Relaxed structures: Sr2TiMoO6

In Sr2TiMoO6, every Sr atom was replaced by Ca or Ba. Each began in the structure of Sr2TiMoO6, and the atoms and the lattice relaxed within its symmetry.

Ca2TiMoO6 (I4/m), held on the lattice of Sr2TiMoO6, spin-polarized, relaxed in PBE (VASP):
{"group": "I4/m", "cell": {"a": 5.615, "c": 7.946}, "sites": [["Ca", "4d", 0, 0.5, 0.25], ["Mo", "2a", 0, 0, 0], ["O", "4e", 0, 0, 0.2505], ["O", "8h", 0.1993, 0.7004, 0], ["Ti", "2b", 0, 0, 0.5]]}
